Crystal record: BaSrMg12Zn8 (P-6m2)

This crystal was derived from BaMg6Zn4 (P-6m2) by replacing 50% of the Ba by Sr in an ordered pattern.

Our DFT code relaxed the cell in r2SCAN, with our DFT code's soft PAW datasets, plane waves to 500 eV, Gaussian smearing of 0.1 eV. A copy was also relaxed with the hybrid HSE06 (our DFT code), PBEsol (our DFT code) and the machine-learned potential PET-OMAD-S.

Computing times, on virtual CPUs of a shared AMD EPYC server
Method | k-points | One run
r2SCAN (our DFT code) | 5×5×3 | 2.5 min on 1 CPU
r2SCAN (VASP) | 5×5×3 | not given
PBEsol (our DFT code) | 5×5×3 | 90 s on 1 CPU
r2SCAN+SOC (our DFT code) | 5×5×3 | 96 s on 4 CPUs
HSE06 (our DFT code) | 5×5×3 | 74 s on 12 CPUs
HSEsol (our DFT code) | 5×5×3 | 74 s on 12 CPUs
PET-OMAD-S | n/a | under 1 s on 1 CPU
One run is the wall time to compute the 22-atom cell from scratch, at fixed geometry with those k-points, plus any analysis of its bands, orbitals and charges, which differs between methods.

HSE06 tends to make a metal's bands too wide and its moments too large, so a GGA is often nearer to measurement. The density of states is a broadened average over interpolated bands, and can be 20% or more from the value at the Fermi level itself.

{"space_group": "P-6m2 (No. 187)", "abc_angstrom": [7.789, 7.789, 8.993], "angles": [90, 90, 120], "sites": [["Mg", "3j", 0.199, 0.398, 0], ["Mg", "3k", 0.1991, 0.3982, 0.5], ["Mg", "6n", 0.259, 0.1295, 0.2478], ["Zn", "1a", 0, 0, 0], ["Zn", "1b", 0, 0, 0.5], ["Zn", "6n", 0.0977, 0.5488, 0.2493], ["Sr", "1e", 0.6667, 0.3333, 0], ["Ba", "1f", 0.6667, 0.3333, 0.5]]}

At 0 K, PBEsol finds no imaginary vibration at the zone centre.

Property | r2SCAN | HSE06 | PBEsol | PET-OMAD-S
Formation energy (eV/atom) | −0.140 | −0.125 | −0.128 | −0.117
Volume per atom (Å³) | 21.48 | 22.14 | 21.11 | 21.17
Bulk modulus (GPa) | n/a | n/a | 44 | 40
Density of states within 0.4 eV of E_F (states/eV per atom) | 0.35 | 0.33 | 0.38 | n/a

It has no band gap in r2SCAN. It has none in HSE06 or HSEsol either. With 6×6×5 k-points in place of 5×5×3, r2SCAN gives a density of states within 0.4 eV of E_F of 0.39 states/eV per atom.